Relaxed structures: Si3N4

The amount of Ce in Si3N4 was varied, by putting it in place of one Si atom (4-fold site) in cells of 28 and 14 atoms. In each cell the atoms and the lattice relaxed.

Ce substituting for Si (4-fold site) in Si3N4 (Fd-3m), 16.7% Ce, relaxed in PBE (VASP):
{"group": "F-43m", "cell": {"a": 8.194}, "sites": [["Ce", "4d", 0.25, 0.25, 0.75], ["N", "16e", 0.1037, 0.1037, 0.6037], ["N", "16e", 0.1323, 0.1323, 0.1323], ["Si", "4a", 0, 0, 0], ["Si", "16e", 0.1216, 0.1216, 0.3784]]}
